Tetragonal Sc5Co4Pb from first principles

Sc5Co4Pb was modelled from Sc5Co4Sn (P4/mmm) by replacing Sn by Pb.

PBEsol: plane-wave DFT (VASP), gave the structure
HSE06: hybrid DFT (our DFT code), relaxed for itself
PET-OMat-S: machine-learned potential, relaxed for itself

Computing times, on virtual CPUs of a shared AMD EPYC server
Method | k-points | One run
PBEsol (VASP) | 10×10×2 | not given
r2SCAN (our DFT code) | 10×10×2 | 72 s on 1 CPU
HSE06 (our DFT code) | 10×10×2 | 1.8 min on 12 CPUs
HSE03 (our DFT code) | 10×10×2 | 57 s on 12 CPUs
PET-OMat-S | n/a | under 1 s on 1 CPU
PBEsol+DMFT (w2dynamics) | 12×12×2 | not given
One run is the wall time to compute the 10-atom cell from scratch, at fixed geometry with those k-points, plus any analysis of its bands, orbitals and charges, which differs between methods. DMFT's k-points and times are for primitive cells, which can have fewer atoms, and one run covers its bands and all the iterations of its loop.

The anisotropy is the energy with the spins across an axis, as a mean over such directions, less that with them along it. Here that axis is the crystal's main axis of symmetry. It is the spin-orbit part alone, with no dipolar or shape energy, for a perfectly ordered crystal at 0 K, from the magnetic force theorem on a finer k-mesh than the one listed (in the first method, 21×21×4). In tests on 17 metals, PBEsol gave the measured sign for 16, but came within a factor of two for only 10. HSE06 tends to make a metal's bands too wide and its moments too large, so a GGA is often nearer to measurement. The spins were started parallel, and another order may lie lower.

Property | PBEsol | HSE06 | PET-OMat-S
Formation energy (eV/atom) | −0.366 | n/a | −0.355
Spin moment per atom (μB) | 0.04 | 0.21 | n/a
Volume per atom (Å³) | 16.47 | n/a | 17.16
Magnetocrystalline anisotropy (positive for an easy axis), in meV/atom | 0.003 | n/a | n/a

It has no band gap in PBEsol, and the states at the Fermi level are mainly Co d and Sc d. It has none in HSE06 or HSE03 either. Dynamical mean-field theory (PBEsol+DMFT in w2dynamics; U = 7.3 eV and J = 0.88 eV on Co d) describes the paramagnet at 600 K. Such results depend on U and J. The paramagnet is a Fermi liquid. It has a mass enhancement of 1.3 and no large unscreened d moment.

At 0 K, PBEsol in our DFT code finds no imaginary vibration at the zone centre.

{"space_group": "P4/mmm (No. 123)", "abc_angstrom": [3.078, 3.078, 17.388], "angles": [90, 90, 90], "sites": [["Sc", "1a", 0, 0, 0], ["Sc", "2g", 0, 0, 0.1777], ["Sc", "2g", 0, 0, 0.3549], ["Co", "2h", 0.5, 0.5, 0.0888], ["Co", "2h", 0.5, 0.5, 0.2691], ["Pb", "1d", 0.5, 0.5, 0.5]]}